Magnetic moments of Li7Er2V3 (P2/m)

The starting structure is that of La2Cu7Al3 (P2/m), with La replaced by Er, Al replaced by V, and Cu replaced by Li.

Method
VASP relaxed the atoms and the lattice in PBE, with PBE PAW potentials (Li_sv, V_pv, Er_3), a 520 eV cutoff, Gaussian smearing of 0.1 eV and 5×3×3 k-points along the computed cell's own vectors. The spins are collinear and spin–orbit coupling is left out, so no moment has an orbital part. An atom's moment is the part within a sphere round it, so the atoms' moments needn't add up to the cell's. In a test, such moments on V to Ni lay typically 0.2 to 0.4 μB from measured ordered moments. In a test, a search of spin orders like the one below ended with antiparallel spins for three in four known antiferromagnets, and with parallel ones for seven in eight ferromagnets.

Computing times, on virtual CPUs of a shared Intel Xeon server
Method | k-points | Work | Runs | Total CPU time
PBE (VASP) | 5×3×3 | 1 cell of 24 atoms, relaxed | 11 | 8.1 h
A total includes any relaxation, mostly from another method's geometry, and further runs for band edges, spin states, other properties or references, whose cells and meshes can differ.

A machine-learned potential finds that the relaxed structure, once disturbed, distorts and gains about 10 meV per atom or more. The 4f electrons of Er are frozen in the core, as in Er³⁺, so no computed moment includes theirs. By Hund's rules the free ion has 9 μB, from spin and orbit together, and a crystal's field can lower that. The PBE formation energy is against the pure elements, each relaxed by the same method, and has no fitted corrections. In a test on known compounds, such values lay typically 0.05 eV per atom from measured enthalpies, and over 0.18 in one case of ten.

Results
Property | Method and value
Net spin moment of the 24-atom cell, without the 4f electrons of Er | PBE gives 0.00 μB
Formation energy | PBE gives 0.401 eV/atom
Volume | PBE gives 19.80 Å³ per atom

In PBE the state given has antiparallel spins that cancel, and no gap or one of under 0.1 eV. Its spins started with sizes of 2.5 μB on V. The cell was doubled to hold this order. The crystal was first relaxed from a start with parallel spins, and two other patterns of signs were then tried at that geometry. The lower lay 14 meV per atom of V below the first state, so it was relaxed in its turn and is the one given. The first had antiparallel spins that don't cancel, with a net moment of 6.33 μB for this cell. An order that wasn't tried may lie lower. The relaxation kept the symmetry of the atoms and their starting spins. Any distortions of under 0.02 Å were then averaged out.

As the formation energy is positive, the crystal is unstable against its elements in this method.

Structure
The crystal is monoclinic (P2/m). Its 24-atom cell in fractional coordinates:
a, b, c = 5.657, 8.952, 10.398 Å; α, β, γ = 64.5°, 90.46°, 90°
Li 0.7507 0.9583 0.0833
Li 0.2498 0.7017 0.5966
Li 0.2493 0.5417 0.9166
Li 0.7502 0.7983 0.4034
Li 0.5 0 0.5
Li 0.5 0.25 0
Li 0 0 0.5
Li 0.7507 0.4583 0.0833
Li 0.2498 0.2017 0.5966
Li 0.2493 0.0417 0.9166
Li 0.7502 0.2983 0.4034
Li 0.5 0.5 0.5
Li 0.5 0.75 0
Li 0 0.5 0.5
V 0.1449 0.8585 0.783
V 0.8551 0.1415 0.217
V 0 0.25 0
V 0.1449 0.3585 0.783
V 0.8551 0.6415 0.217
V 0 0.75 0
Er 0.7639 0.6159 0.7681
Er 0.2361 0.8841 0.2319
Er 0.7639 0.1159 0.7681
Er 0.2361 0.3841 0.2319

Spin moments in μB, without the 4f electrons of Er, in the same order of atoms:
PBE: 0.00 0.00 0.00 0.00 0.00 0.00 0.00 0.00 0.00 0.00 0.00 0.00 0.00 0.00 1.83 −1.83 1.35 −1.83 1.83 −1.35 0.00 0.00 0.00 0.00